Relaxed structures: Ga2O3

In Ga2O3, one Ga atom in 16 was replaced by Si, Y or Sn. All runs used one cell of 40 atoms, in which the atoms and the lattice relaxed.

Y substituting for Ga in Ga2O3 (R-3c), 1 in 16, relaxed in PBEsol (VASP):
{"group": "R3", "cell": {"a": 10.115, "c": 13.548}, "sites": [["Ga", "3a", 0, 0, 0.3565], ["Ga", "3a", 0, 0, 0.6454], ["Ga", "3a", 0, 0, 0.8561], ["Ga", "9b", 0.0002, 0.5011, 0.143], ["Ga", "9b", 0.007, 0.5034, 0.354], ["Ga", "9b", 0.1654, 0.8298, 0.9769], ["Ga", "9b", 0.1689, 0.3399, 0.1896], ["O", "9b", 0.0027, 0.6524, 0.2473], ["O", "9b", 0.0028, 0.3487, 0.7533], ["O", "9b", 0.0033, 0.1589, 0.2542], ["O", "9b", 0.0168, 0.8117, 0.0789], ["O", "9b", 0.0172, 0.1814, 0.5846], ["O", "9b", 0.1506, 0.1479, 0.7504], ["O", "9b", 0.1682, 0.4868, 0.5866], ["O", "9b", 0.1701, 0.6795, 0.0844], ["Y", "3a", 0, 0, 0.1323]]}
